Relaxed structures: WCoCuAl

Films of WCoCuAl with (110) faces were cut to different thicknesses. Each has the bulk's composition, and bare surfaces. The in-plane lattice was held at the bulk's, and all atoms relaxed.

The (110) surface of WCoCuAl (P4mm), 3.9 Å film, spin-polarized, relaxed in PBEsol (Quantum ESPRESSO):
8
Lattice="6.4139 0 0 0 3.9496 0 0 0 14.9728" pbc="T T F"
Al 3.5 1.975 5.947
Cu 6.225 1.975 6.596
W 1.844 0 6.714
Co 4.466 0 6.774
Co 4.466 1.975 8.199
W 1.844 1.975 8.259
Cu 6.225 0 8.377
Al 3.5 0 9.026

The (110) surface of WCoCuAl (P4mm), 5.9 Å film, spin-polarized, relaxed in PBEsol (Quantum ESPRESSO):
12
Lattice="6.4139 0 0 0 3.9496 0 0 0 16.9456" pbc="T T F"
Al 3.457 1.975 6.303
Co 4.777 0 6.491
Cu 6.237 1.975 6.566
W 1.577 0 6.703
Al 3.517 0 8.473
Cu 6.16 0 8.473
W 1.616 1.975 8.473
Co 4.717 1.975 8.473
W 1.577 0 10.243
Cu 6.237 1.975 10.379
Co 4.777 0 10.454
Al 3.457 1.975 10.643

The (110) surface of WCoCuAl (P4mm), 7.9 Å film, spin-polarized, relaxed in PBEsol (Quantum ESPRESSO):
16
Lattice="6.4139 0 0 0 3.9496 0 0 0 18.9185" pbc="T T F"
Al 3.473 1.975 6.249
Cu 6.224 1.975 6.42
Co 4.798 0 6.583
W 1.566 0 6.659
W 1.576 1.975 8.319
Co 4.75 1.975 8.335
Al 3.464 0 8.53
Cu 6.219 0 8.605
Cu 6.219 1.975 10.313
Al 3.464 1.975 10.388
W 1.576 0 10.6
Co 4.75 0 10.584
W 1.566 1.975 12.259
Co 4.798 1.975 12.335
Cu 6.224 0 12.498
Al 3.473 0 12.669
